Orthorhombic Mg4ZnS4Te from first principles

Mg4ZnS4Te was built from Cd4ZnS4Te (Imm2; itself made from Cd5S4Te by substitution) by replacing Cd by Mg.

Method
r2SCAN: meta-GGA DFT, gave the structure
HSE06: hybrid DFT, relaxed for itself
PBEsol: plane-wave DFT, relaxed for itself

Computing times, on virtual CPUs of a shared AMD EPYC server
Method | k-points | One run
r2SCAN | 7×7×7 | 2.5 min on 1 CPU
PBEsol | 7×7×7 | 97 s on 1 CPU
r2SCAN+SOC | 7×7×7 | 4.1 min on 4 CPUs
r2SCANh | 4×4×4 | 2.4 min on 2 CPUs
HSE06 | 4×4×4 | 1.8 min on 2 CPUs
One run is the wall time to compute the 10-atom cell from scratch, at fixed geometry with those k-points, plus any analysis of its bands, orbitals and charges, which differs between methods. Semilocal runs correct the energies, forces and stresses of r2SCANh and HSE06 for a coarse k-mesh, and a single run's time leaves them out.

Spin-orbit coupling is left out of the properties listed below, though the crystal holds Te. The formation energy's elemental references include the S8 molecule. The HSE06 k-mesh is coarse, which can put its gap about 0.1 eV off.

Properties
Method | Band gap (eV) | Formation energy (eV/atom) | Volume per atom (Å³) | Mean static permittivity
r2SCAN | 1.90 | −1.366 | 23.93 | n/a
HSE06 | 2.26 | −1.305 | 24.02 | n/a
PBEsol | 1.29 | −1.143 | 23.69 | 7.7

In r2SCAN the gap is indirect; the valence edge is mainly Te p.

Stability
At 0 K, r2SCAN finds no imaginary vibration at the zone centre.

Structure
The crystal is orthorhombic (Imm2). Its primitive cell in JSON:
{"lattice_angstrom": [[0.0, -4.0858, 0.0], [-4.0862, 0.0, 0.0], [2.0431, -2.0429, -14.334]], "species": ["S", "S", "S", "S", "Zn", "Mg", "Mg", "Mg", "Mg", "Te"], "fractional": [[0.6406, 0.8594, 0.7188], [0.0447, 0.4553, 0.9106], [0.4493, 0.0507, 0.1013], [0.8632, 0.6368, 0.2736], [0.4064, 0.5936, 0.1872], [0.815, 0.185, 0.37], [0.1892, 0.8108, 0.6216], [0.5926, 0.4074, 0.8149], [0.9969, 0.0031, 0.0062], [0.2521, 0.2479, 0.4958]]}